Relaxed structures: Lu2TaNbO8

One point defect at a time was put into Lu2TaNbO8: O vacancy (site 4 of 4); Lu vacancy (site 1 of 2); Ta-on-Lu antisite (site 1 of 2). The perfect cell has 24 atoms. Its lattice was held, and the atoms relaxed.

Lu2TaNbO8 (P2), relaxed in PBE:
{"group": "P2", "cell": {"a": 5.089, "b": 5.507, "c": 5.265, "beta": 95.76}, "sites": [["Lu", "1a", 0, 0.7692, 0], ["Lu", "1b", 0, 0.2321, 0.5], ["Nb", "1d", 0.5, 0.6992, 0.5], ["O", "2e", 0.2466, 0.912, 0.3463], ["O", "2e", 0.248, 0.0861, 0.8448], ["O", "2e", 0.2653, 0.4295, 0.2501], ["O", "2e", 0.2696, 0.5695, 0.7518], ["Ta", "1c", 0.5, 0.3052, 0]]}

A neutral O vacancy (site 4 of 4) in Lu2TaNbO8 (P2), 24-atom cell, relaxed in PBE:
23
Lattice="4.5663 0 5.2336 -5.0888 5.5071 0.0055 -5.0888 -5.5071 0.0055" pbc="T T T"
Ta -2.542 1.661 0.003
Lu -5.093 4.221 0.006
Ta -7.551 1.598 0.109
O -1.375 0.433 0.842
O -3.88 2.412 1.247
O -3.855 -3.119 1.27
O -6.567 -2.409 1.35
O -1.475 -2.445 1.36
O -4.042 -0.469 1.807
O 1.094 -0.389 1.757
Nb -2.828 -1.648 2.617
Lu -0.281 1.303 2.623
Nb -2.834 3.911 2.588
Lu -5.306 1.316 2.662
O -6.673 -0.476 3.435
O -1.639 -0.474 3.475
O 0.892 -2.313 3.755
O -4.134 -2.387 3.892
O -1.742 -3.134 3.971
O -1.768 2.341 4.035
O 0.821 0.464 4.414
O -4.196 0.465 4.454
Lu -0.496 -1.335 5.209

A neutral Lu vacancy (site 1 of 2) in Lu2TaNbO8 (P2), 24-atom cell, spin-polarized, relaxed in PBE:
23
Lattice="4.5663 0 5.2336 -5.0888 5.5071 0.0055 -5.0888 -5.5071 0.0055" pbc="T T T"
Ta -7.633 1.582 0.008
Ta -2.544 1.781 0.003
Lu -5.147 4.227 0.01
O -1.565 0.286 0.693
O -6.375 0.458 0.815
O -3.749 -2.99 1.193
O -6.633 -2.34 1.216
O -3.937 2.373 1.273
O -1.515 -2.43 1.425
O -3.911 5.035 1.672
O -4.083 -0.481 1.893
Nb -2.775 3.911 2.527
Lu -5.35 1.288 2.625
Nb -2.837 -1.596 2.717
O -6.617 -0.481 3.357
O -1.701 -0.472 3.573
O 0.993 -2.43 3.814
O -1.674 -3.134 3.971
O -4.067 -2.34 4.035
O -1.862 2.518 4.052
O -4.325 0.458 4.435
O 1.043 0.286 4.546
Lu -0.464 -1.28 5.235

A neutral Ta-on-Lu antisite (site 1 of 2) in Lu2TaNbO8 (P2), 24-atom cell, spin-polarized, relaxed in PBE:
24
Lattice="4.5663 0 5.2336 -5.0888 5.5071 0.0055 -5.0888 -5.5071 0.0055" pbc="T T T"
Ta -7.633 1.737 0.008
Ta -2.544 1.827 0.003
Lu -5.031 4.315 0.074
O -6.403 0.524 0.759
O -1.257 0.623 0.868
O -1.562 -2.321 1.13
O -6.667 -2.223 1.105
O -3.868 2.337 1.409
O -3.879 -3.375 1.576
O -4.077 -0.531 1.787
O 0.956 -0.489 1.989
Nb -2.868 -1.729 2.575
Ta -0.261 0.975 2.62
Lu -5.35 1.198 2.625
Nb -2.744 3.778 2.67
O -1.479 -0.489 3.25
O -6.623 -0.531 3.464
O -1.732 2.132 3.669
O -1.743 -3.17 3.835
O 1.04 -2.321 4.109
O -4.033 -2.223 4.145
O 0.734 0.623 4.371
O -4.297 0.524 4.491
Lu -0.58 -1.192 5.17
